Tetragonal Ca2Zn3La from first principles

This crystal was derived from Ca2Mg3La (P4/mmm) by replacing Mg by Zn.

How was it computed?
r2SCAN: meta-GGA DFT (our DFT code), gave the structure
PBEsol: plane-wave DFT (our DFT code), relaxed for itself

Computing times, on virtual CPUs of a shared AMD EPYC server
Method | k-points | One run
r2SCAN (our DFT code) | 9×9×3 | 29 s on 1 CPU
PBEsol (our DFT code) | 9×9×3 | 16 s on 1 CPU
SCAN+rVV10 (VASP) | 9×9×3 | not given
r2SCAN+rVV10 (VASP) | 9×9×3 | not given
HSE06 (our DFT code) | 7×7×3 | 64 s on 2 CPUs
HSEsol+SOC (our DFT code) | 7×7×3 | 2.5 min on 8 CPUs
One run is the wall time to compute the 6-atom cell from scratch, at fixed geometry with those k-points, plus any analysis of its bands, orbitals and charges, which differs between methods.

The plasma energy is the unscreened one, from the bands' slopes on the Fermi surface, which was sampled on a fine grid of its own, and not on the k-mesh. It is not the plasmon's energy, which is shifted by transitions between bands. Among metals that have been measured, Drude fits to optical data mostly come within 10% of such values for simple and noble metals. They are up to about 40% lower for transition metals and their compounds, and lower still for strongly correlated ones. The mean over directions is a root mean square. The product ρλ of resistivity and mean free path follows from the Fermi surface alone, which was sampled on a fine grid of its own, and not on the k-mesh. It assumes one mean free path λ for all electrons, and gives neither ρ nor λ by itself. The smaller it is, the less resistivity a thin film's or wire's surfaces add. As a guide to real films it is rough: among metals that have been measured, fits to resistivity against thickness match it for some, and are larger for most, at times tenfold. The mean over directions is a harmonic one, and can be far from the value in any one direction: here the values in the basal plane and along c differ by a factor of up to 1.8.

Where are the atoms?
The crystal is tetragonal (P4/mmm). Its primitive cell in POSCAR format:
Ca2Zn3La
1.0
3.6557 0 0
0 3.6557 0
0 0 11.2558
Zn Ca La
3 2 1
Direct
0.5 0.5 0.5
0.5 0.5 0.1757
0.5 0.5 0.8243
0 0 0.3381
0 0 0.6619
0 0 0

What is known of its stability?
At 0 K, PBEsol finds an imaginary vibration in a supercell of 192 atoms, which may only come from too few k-points.

What does the calculation predict?
Property | r2SCAN | PBEsol
Formation energy (eV/atom) | −0.256 | −0.225
Volume per atom (Å³) | 25.07 | 24.06
Drude plasma energy (mean over directions), in eV | 4.14 | 3.97
Resistivity times mean free path, ρλ (mean over directions), in 10⁻¹⁶ Ω m² | 14.2 | 14.5

It has no band gap in r2SCAN, and the states at the Fermi level are mainly La d and Zn p. It has none in HSE06 or HSEsol+SOC either.